Relaxed structures: Ga4NP3

In Ga4NP3, every Ga atom was replaced by Al or In. Each began in the structure of Ga4NP3, and the atoms and the lattice relaxed within its symmetry.

Ga4NP3 (P-4m2), relaxed in PBEsol (Quantum ESPRESSO):
{"group": "P-4m2", "cell": {"a": 3.696, "c": 10.3}, "sites": [["Ga", "2g", 0, 0.5, 0.0929], ["Ga", "2g", 0, 0.5, 0.6363], ["N", "1b", 0.5, 0.5, 0], ["P", "1c", 0.5, 0.5, 0.5], ["P", "2e", 0, 0, 0.2286]]}

Ga4NP3 (P-4m2), relaxed in SG4 (VASP):
{"group": "P-4m2", "cell": {"a": 3.691, "c": 10.267}, "sites": [["Ga", "2g", 0, 0.5, 0.0922], ["Ga", "2g", 0, 0.5, 0.6365], ["N", "1b", 0.5, 0.5, 0], ["P", "1c", 0.5, 0.5, 0.5], ["P", "2e", 0, 0, 0.2282]]}

Al4NP3 (P-4m2), relaxed in PBEsol (Quantum ESPRESSO):
{"group": "P-4m2", "cell": {"a": 3.7, "c": 10.127}, "sites": [["Al", "2g", 0, 0.5, 0.0804], ["Al", "2g", 0, 0.5, 0.6407], ["N", "1b", 0.5, 0.5, 0], ["P", "1c", 0.5, 0.5, 0.5], ["P", "2e", 0, 0, 0.2201]]}

Al4NP3 (P-4m2), relaxed in SG4 (VASP):
{"group": "P-4m2", "cell": {"a": 3.698, "c": 10.043}, "sites": [["Al", "2g", 0, 0.5, 0.0781], ["Al", "2g", 0, 0.5, 0.6415], ["N", "1b", 0.5, 0.5, 0], ["P", "1c", 0.5, 0.5, 0.5], ["P", "2e", 0, 0, 0.2186]]}

In4NP3 (P-4m2), relaxed in r2SCAN (VASP):
{"group": "P-4m2", "cell": {"a": 4.032, "c": 11.221}, "sites": [["In", "2g", 0, 0.5, 0.0933], ["In", "2g", 0, 0.5, 0.6363], ["N", "1b", 0.5, 0.5, 0], ["P", "1c", 0.5, 0.5, 0.5], ["P", "2e", 0, 0, 0.2285]]}

In4NP3 (P-4m2), relaxed in PBEsol (Quantum ESPRESSO):
{"group": "P-4m2", "cell": {"a": 4.009, "c": 11.183}, "sites": [["In", "2g", 0, 0.5, 0.0927], ["In", "2g", 0, 0.5, 0.6364], ["N", "1b", 0.5, 0.5, 0], ["P", "1c", 0.5, 0.5, 0.5], ["P", "2e", 0, 0, 0.2284]]}

In4NP3 (P-4m2), relaxed in SG4 (VASP):
{"group": "P-4m2", "cell": {"a": 4.01, "c": 11.156}, "sites": [["In", "2g", 0, 0.5, 0.0923], ["In", "2g", 0, 0.5, 0.6366], ["N", "1b", 0.5, 0.5, 0], ["P", "1c", 0.5, 0.5, 0.5], ["P", "2e", 0, 0, 0.2281]]}

Al4NP3 (P-4m2), held on the lattice of Ga4NP3, relaxed in r2SCAN (VASP):
{"group": "P-4m2", "cell": {"a": 3.704, "c": 10.335}, "sites": [["Al", "2g", 0, 0.5, 0.084], ["Al", "2g", 0, 0.5, 0.6396], ["N", "1b", 0.5, 0.5, 0], ["P", "1c", 0.5, 0.5, 0.5], ["P", "2e", 0, 0, 0.2223]]}

Al4NP3 (P-4m2), held on the lattice of Ga4NP3, relaxed in PBEsol (Quantum ESPRESSO):
{"group": "P-4m2", "cell": {"a": 3.696, "c": 10.3}, "sites": [["Al", "2g", 0, 0.5, 0.0823], ["Al", "2g", 0, 0.5, 0.6401], ["N", "1b", 0.5, 0.5, 0], ["P", "1c", 0.5, 0.5, 0.5], ["P", "2e", 0, 0, 0.2213]]}

Al4NP3 (P-4m2), held on the lattice of Ga4NP3, relaxed in SG4 (VASP):
{"group": "P-4m2", "cell": {"a": 3.691, "c": 10.268}, "sites": [["Al", "2g", 0, 0.5, 0.0808], ["Al", "2g", 0, 0.5, 0.6406], ["N", "1b", 0.5, 0.5, 0], ["P", "1c", 0.5, 0.5, 0.5], ["P", "2e", 0, 0, 0.2203]]}
